Relaxed structures: PbSe

A second layer was laid on a sheet of PbSe, in different stackings. The atoms and the in-plane lattice relaxed, and the threefold axis kept the layers from sliding.

A sheet of PbSe, relaxed in rev-vdW-DF2 (Quantum ESPRESSO):
2
Lattice="4.0253 0 0 -2.0126 3.486 0 0 0 14.7073" pbc="T T F"
Pb 0 0 6.569
Se 0 2.324 8.139

A sheet of PbSe, two layers, parallel, Pb over Se, relaxed in rev-vdW-DF2 (Quantum ESPRESSO):
4
Lattice="4.0354 0 0 -2.0177 3.4948 0 0 0 19.7999" pbc="T T F"
Pb 0 0 6.446
Se 0 2.33 8.026
Pb 0 2.33 11.781
Se 2.018 1.165 13.347

A sheet of PbSe, two layers, parallel, Pb over a hollow, relaxed in rev-vdW-DF2 (Quantum ESPRESSO):
4
Lattice="4.1133 0 0 -2.0567 3.5622 0 0 0 19.0999" pbc="T T F"
Pb 0 0 6.657
Se 0 2.375 8.206
Pb 2.057 1.187 10.91
Se 0 0 12.427

A sheet of PbSe, two layers, turned 180°, Pb over Pb, relaxed in rev-vdW-DF2 (Quantum ESPRESSO):
4
Lattice="4.069 0 0 -2.0345 3.5238 0 0 0 19.0999" pbc="T T F"
Pb 0 0 6.546
Se 0 2.349 8.122
Pb 0 0 10.993
Se 2.034 1.175 12.539

A sheet of PbSe, two layers, turned 180°, Pb over a hollow, relaxed in rev-vdW-DF2 (Quantum ESPRESSO):
4
Lattice="4.0728 0 0 -2.0364 3.5272 0 0 0 19.0999" pbc="T T F"
Pb 0 0 6.561
Se 0 2.351 8.132
Pb 2.036 1.176 10.98
Se 0 2.351 12.526
